Relaxed structures: Sr3Ca4

In Sr3Ca4, a fraction x of the Ca atoms was replaced by La. Every composition used one cell of 14 atoms with 8 of these sites, and the atoms and the lattice relaxed.

Sr3Ca4 (Cm), relaxed in PBEsol (Quantum ESPRESSO):
{"group": "Cm", "cell": {"a": 6.942, "b": 4.006, "c": 22.855, "beta": 95.44}, "sites": [["Ca", "2a", 0.0042, 0, 0.0086], ["Ca", "2a", 0.2149, 0.5, 0.144], ["Ca", "2a", 0.3554, 0.5, 0.5681], ["Ca", "2a", 0.4255, 0, 0.2793], ["Sr", "2a", 0.0703, 0.5, 0.7116], ["Sr", "2a", 0.14, 0, 0.4239], ["Sr", "2a", 0.2897, 0, 0.8646]]}

Sr3La4 (Cm), relaxed in PBEsol (Quantum ESPRESSO):
{"group": "Cm", "cell": {"a": 6.607, "b": 3.819, "c": 22.498, "beta": 95.61}, "sites": [["La", "2a", 0.0764, 0.5, 0.7267], ["La", "2a", 0.1466, 0, 0.4333], ["La", "2a", 0.2854, 0, 0.8557], ["La", "2a", 0.4904, 0.5, 0.9847], ["Sr", "2a", 0.2106, 0.5, 0.1317], ["Sr", "2a", 0.3591, 0.5, 0.578], ["Sr", "2a", 0.4314, 0, 0.2899]]}
